Crystal record: V6IrAu (Pm-3)

The starting structure is a calculated one, made by putting other elements into a structure from the Materials Project or the Crystallography Open Database and relaxing it with the learned potential PET-OMat.

r2SCAN: meta-GGA DFT (our DFT code), gave the structure
HSE06: hybrid DFT (our DFT code), relaxed for itself
PET-OMat-S: machine-learned potential, relaxed for itself
LDA: plane-wave DFT (VASP), at the r2SCAN geometry

Computing times, on virtual CPUs of a shared AMD EPYC server
Method | k-points | One run
r2SCAN (our DFT code) | 8×8×8 | 38 s on 1 CPU
r2SCAN (VASP) | 8×8×8 | not given
LDA (VASP) | 8×8×8 | not given
r2SCAN+SOC (our DFT code) | 8×8×8 | 52 s on 2 CPUs
HSE06 (our DFT code) | 7×7×7 | 33 s on 6 CPUs
PET-OMat-S | n/a | under 1 s on 1 CPU
PBEsol+DMFT (w2dynamics) | 8×8×8 | not given
One run is the wall time to compute the 8-atom cell from scratch, at fixed geometry with those k-points, plus any analysis of its bands, orbitals and charges, which differs between methods. DMFT's k-points and times are for primitive cells, which can have fewer atoms, and one run covers its bands and all the iterations of its loop.

HSE06 tends to make a metal's bands too wide and its moments too large, so a GGA is often nearer to measurement. The density of states is a broadened average over interpolated bands, and can be 20% or more from the value at the Fermi level itself.

data_V6IrAu
_symmetry_space_group_name_H-M 'Pm-3'
_symmetry_Int_Tables_number 200
_cell_length_a 4.794
_cell_length_b 4.794
_cell_length_c 4.794
_cell_angle_alpha 90
_cell_angle_beta 90
_cell_angle_gamma 90
loop_
_atom_site_label
_atom_site_fract_x
_atom_site_fract_y
_atom_site_fract_z
V1 0 0.5 0.2436
Ir1 0 0 0
Au1 0.5 0.5 0.5

At 0 K, PBEsol in our DFT code finds no imaginary vibration at the zone centre.

Property | r2SCAN | HSE06 | PET-OMat-S | LDA
Formation energy (eV/atom) | −0.313 | −0.324 | −0.276 | n/a
Volume per atom (Å³) | 13.78 | 13.61 | 14.04 | n/a
Bulk modulus (GPa) | 230 | 235 | 205 | n/a
Density of states within 0.4 eV of E_F (states/eV per atom) | 1.01 | 0.77 | n/a | 1.12
Shear modulus (GPa) | 107 | 115 | 91 | n/a
Debye temperature from elasticity (K) | 444 | 458 | 412 | n/a

It has no band gap in r2SCAN, and the states at the Fermi level are mainly V d. It has none in HSE06 either. Dynamical mean-field theory (PBEsol+DMFT in w2dynamics; U = 4.9 eV and J = 0.64 eV on V d) describes the paramagnet at 600 K. Such results depend on U and J. The paramagnet is a Fermi liquid. It has a mass enhancement of 1.3 and no large unscreened d moment.